Relaxed structures: WO2

Films of WO2 with (110) faces were cut to different thicknesses. Each has the bulk's composition, and bare surfaces. The in-plane lattice was held at the bulk's, and all atoms relaxed.

The (110) surface of WO2 (Fm-3m), 3.5 Å film, relaxed in r2SCAN:
6
Lattice="3.4672 0 0 0 4.9034 0 0 0 14.7268" pbc="T T F"
O 0 1.296 6.379
O 0 3.608 6.379
W 1.734 2.452 6.818
W 0 0 7.908
O 1.734 1.156 8.347
O 1.734 3.747 8.347

The (110) surface of WO2 (Fm-3m), 3.5 Å film, relaxed in PBEsol:
6
Lattice="3.4534 0 0 0 4.8838 0 0 0 14.7268" pbc="T T F"
O 0 1.29 6.373
O 0 3.594 6.373
W 1.727 2.442 6.824
W 0 0 7.903
O 1.727 1.152 8.353
O 1.727 3.732 8.353

The (110) surface of WO2 (Fm-3m), 5.2 Å film, relaxed in r2SCAN:
9
Lattice="3.4672 0 0 0 4.9034 0 0 0 16.4535" pbc="T T F"
O 0 1.303 6.471
O 0 3.601 6.471
W 1.734 2.452 6.646
W 0 0 8.227
O 1.734 1.223 8.227
O 1.734 3.681 8.227
W 1.734 2.452 9.807
O 0 1.303 9.983
O 0 3.601 9.983

The (110) surface of WO2 (Fm-3m), 5.2 Å film, relaxed in PBEsol:
9
Lattice="3.4534 0 0 0 4.8838 0 0 0 16.4535" pbc="T T F"
O 0 1.292 6.465
O 0 3.592 6.465
W 1.727 2.442 6.659
W 0 0 8.227
O 1.727 1.209 8.227
O 1.727 3.675 8.227
W 1.727 2.442 9.794
O 0 1.292 9.988
O 0 3.592 9.988

The (110) surface of WO2 (Fm-3m), 6.9 Å film, relaxed in r2SCAN:
12
Lattice="3.4672 0 0 0 4.9034 0 0 0 18.1803" pbc="T T F"
O 0 1.298 6.374
O 0 3.606 6.374
W 1.734 2.452 6.719
W 0 0 7.973
O 1.734 1.212 8.29
O 1.734 3.691 8.29
O 0 1.24 9.89
O 0 3.664 9.89
W 1.734 2.452 10.207
W 0 0 11.462
O 1.734 1.154 11.807
O 1.734 3.749 11.807

The (110) surface of WO2 (Fm-3m), 6.9 Å film, relaxed in PBEsol:
12
Lattice="3.4534 0 0 0 4.8838 0 0 0 18.1803" pbc="T T F"
O 0 1.291 6.377
O 0 3.593 6.377
W 1.727 2.442 6.738
W 0 0 7.984
O 1.727 1.205 8.308
O 1.727 3.679 8.308
O 0 1.237 9.872
O 0 3.647 9.872
W 1.727 2.442 10.196
W 0 0 11.442
O 1.727 1.151 11.804
O 1.727 3.733 11.804

The (110) surface of WO2 (Fm-3m), 8.6 Å film, relaxed in r2SCAN:
15
Lattice="3.4672 0 0 0 4.9034 0 0 0 19.9071" pbc="T T F"
O 0 1.294 6.398
O 0 3.61 6.398
W 1.734 2.452 6.702
W 0 0 8.024
O 1.734 1.19 8.276
O 1.734 3.713 8.276
O 0 1.24 9.954
W 1.734 2.452 9.954
O 0 3.663 9.954
O 1.734 1.19 11.631
O 1.734 3.713 11.631
W 0 0 11.883
W 1.734 2.452 13.205
O 0 1.294 13.509
O 0 3.61 13.509

The (110) surface of WO2 (Fm-3m), 8.6 Å film, relaxed in PBEsol:
15
Lattice="3.4534 0 0 0 4.8838 0 0 0 19.9071" pbc="T T F"
O 0 1.286 6.416
O 0 3.598 6.416
W 1.727 2.442 6.744
W 0 0 8.048
O 1.727 1.171 8.301
O 1.727 3.713 8.301
O 0 1.224 9.954
W 1.727 2.442 9.954
O 0 3.66 9.954
O 1.727 1.171 11.606
O 1.727 3.713 11.606
W 0 0 11.859
W 1.727 2.442 13.163
O 0 1.286 13.491
O 0 3.598 13.491
